Computed properties of CaZrCo5Ni5 (Cmm2)

CaZrCo5Ni5 was derived from CaHfCo5Ni5 (Cmm2; itself made from HoNi5 by substitution) by replacing Hf by Zr.

We optimised the atoms and lattice with plane-wave LDA in Quantum ESPRESSO, keeping the symmetry. For comparison we relaxed it with the machine-learned potential MACE-MPA-0.

Computing times, on virtual CPUs of a shared server
Method | k-points | One run
LDA (Quantum ESPRESSO) | 8×8×4 | 7.7 min on 16 CPUs
MACE-MPA-0 | n/a | under 1 s on 1 CPU
One run is the wall time to compute the 12-atom cell from scratch, at fixed geometry with those k-points, plus any analysis of its bands, orbitals and charges, which differs between methods.

A machine-learned potential finds that this structure, once disturbed, distorts and gains at least 11 meV per atom. The density of states is a broadened average over interpolated bands, and can be 20% or more from the value at the Fermi level itself. The spins were started parallel, and another order may lie lower. The k-mesh alone can make changes of about 3% in the density of states, so its trend here is hardly resolved.

Property | Method and value
Formation energy (eV/atom) | LDA gives −0.064, MACE-MPA-0 gives −0.050
Spin moment per atom (μB) | LDA gives 0.68
Volume per atom (Å³) | LDA gives 12.29, MACE-MPA-0 gives 13.45
Density of states within 0.4 eV of E_F (states/eV per atom) | LDA gives 1.26

It has no band gap in LDA, and the states at the Fermi level are mainly Co d and Ni d.

At 0 K, MACE-MPA-0 finds it unstable, with imaginary vibration at the zone centre (down to 39i cm⁻¹).

The crystal is orthorhombic, Cmm2 (No. 35), with a = 4.731 Å, b = 8.124 Å, c = 7.671 Å. Its sites are Ca 2a (0, 0, 0.998); Co 4e (0, 0.352, 0.002), 4e (0, 0.316, 0.499), 2b (0, 1/2, 0.270); Ni 4c (1/4, 1/4, 0.755), 2b (0, 1/2, 0.733), 4c (1/4, 1/4, 0.245); Zr 2a (0, 0, 0.499).